Relaxed structures: TiPt3Se8

In TiPt3Se8, a fraction x of the Pt atoms was replaced by Hf. Every composition used one cell of 12 atoms with 3 of these sites, and the atoms and the lattice relaxed.

TiPt3Se8 (P2/m), unstable to distortion according to a learned potential, relaxed in rev-vdW-DF2 (VASP):
{"group": "P2/m", "cell": {"a": 6.422, "b": 3.724, "c": 10.669, "beta": 90.26}, "sites": [["Pt", "1a", 0, 0, 0], ["Pt", "1c", 0, 0, 0.5], ["Pt", "1e", 0.5, 0.5, 0], ["Se", "2m", 0.3312, 0, 0.3645], ["Se", "2m", 0.3324, 0, 0.8753], ["Se", "2n", 0.1642, 0.5, 0.6311], ["Se", "2n", 0.1667, 0.5, 0.1242], ["Ti", "1h", 0.5, 0.5, 0.5]]}

TiHfPt2Se8 (P2/m), unstable to distortion according to a learned potential, relaxed in rev-vdW-DF2 (VASP):
{"group": "P2/m", "cell": {"a": 6.116, "b": 3.687, "c": 12.07, "beta": 92.76}, "sites": [["Hf", "1a", 0, 0, 0], ["Pt", "1c", 0, 0, 0.5], ["Pt", "1e", 0.5, 0.5, 0], ["Se", "2m", 0.3263, 0, 0.375], ["Se", "2m", 0.3444, 0, 0.8724], ["Se", "2n", 0.1673, 0.5, 0.6228], ["Se", "2n", 0.1825, 0.5, 0.1334], ["Ti", "1h", 0.5, 0.5, 0.5]]}

TiHf2PtSe8 (P2/m), relaxed in rev-vdW-DF2 (VASP):
{"group": "P2/m", "cell": {"a": 6.229, "b": 3.692, "c": 12.176, "beta": 90.76}, "sites": [["Hf", "1c", 0, 0, 0.5], ["Hf", "1e", 0.5, 0.5, 0], ["Pt", "1a", 0, 0, 0], ["Se", "2m", 0.3236, 0, 0.8693], ["Se", "2m", 0.3411, 0, 0.3717], ["Se", "2n", 0.1488, 0.5, 0.1242], ["Se", "2n", 0.1782, 0.5, 0.6285], ["Ti", "1h", 0.5, 0.5, 0.5]]}

TiHf3Se8 (P2/m), relaxed in r2SCAN+D3(BJ) (VASP):
{"group": "P2/m", "cell": {"a": 6.405, "b": 3.701, "c": 12.302, "beta": 90.02}, "sites": [["Hf", "1a", 0, 0, 0], ["Hf", "1c", 0, 0, 0.5], ["Hf", "1e", 0.5, 0.5, 0], ["Se", "2m", 0.3335, 0, 0.1277], ["Se", "2m", 0.3423, 0, 0.6216], ["Se", "2n", 0.1666, 0.5, 0.872], ["Se", "2n", 0.1754, 0.5, 0.3755], ["Ti", "1h", 0.5, 0.5, 0.5]]}

TiHf3Se8 (P2/m), relaxed in rev-vdW-DF2 (VASP):
{"group": "P2/m", "cell": {"a": 6.381, "b": 3.688, "c": 12.243, "beta": 90.04}, "sites": [["Hf", "1a", 0, 0, 0], ["Hf", "1c", 0, 0, 0.5], ["Hf", "1e", 0.5, 0.5, 0], ["Se", "2m", 0.3336, 0, 0.1308], ["Se", "2m", 0.3425, 0, 0.6244], ["Se", "2n", 0.1665, 0.5, 0.8689], ["Se", "2n", 0.1757, 0.5, 0.3724], ["Ti", "1h", 0.5, 0.5, 0.5]]}
